Relaxed structures: MnPtSn

Biaxial strain was applied to MnPtSn in the (111) plane. Positive strain is tensile. The atoms and the rest of the lattice relaxed, so that the only stress is the imposed one.

MnPtSn (F-43m), -2% biaxial strain in the (111) plane, spin-polarized, relaxed in PBEsol (VASP):
{"group": "R3m", "cell": {"a": 4.24, "c": 10.856}, "sites": [["Mn", "3a", 0, 0, 0.996], ["Pt", "3a", 0, 0, 0.7491], ["Sn", "3a", 0, 0, 0.5049]]}

MnPtSn (F-43m), -1% biaxial strain in the (111) plane, spin-polarized, relaxed in PBEsol (VASP):
{"group": "R3m", "cell": {"a": 4.283, "c": 10.727}, "sites": [["Mn", "3a", 0, 0, 0.0021], ["Pt", "3a", 0, 0, 0.2505], ["Sn", "3a", 0, 0, 0.4975]]}

MnPtSn (F-43m), +1% biaxial strain in the (111) plane, spin-polarized, relaxed in PBEsol (VASP):
{"group": "R3m", "cell": {"a": 4.37, "c": 10.471}, "sites": [["Mn", "3a", 0, 0, 0.0022], ["Pt", "3a", 0, 0, 0.7505], ["Sn", "3a", 0, 0, 0.4974]]}

MnPtSn (F-43m), +2% biaxial strain in the (111) plane, spin-polarized, relaxed in PBEsol (VASP):
{"group": "R3m", "cell": {"a": 4.413, "c": 10.349}, "sites": [["Mn", "3a", 0, 0, 0.9955], ["Pt", "3a", 0, 0, 0.2491], ["Sn", "3a", 0, 0, 0.5054]]}

MnPtSn (F-43m), +2% biaxial strain in the (111) plane, other dimensions held, spin-polarized, relaxed in PBEsol (VASP):
{"group": "R3m", "cell": {"a": 4.413, "c": 10.597}, "sites": [["Mn", "3a", 0, 0, 0.9981], ["Pt", "3a", 0, 0, 0.2496], ["Sn", "3a", 0, 0, 0.5023]]}
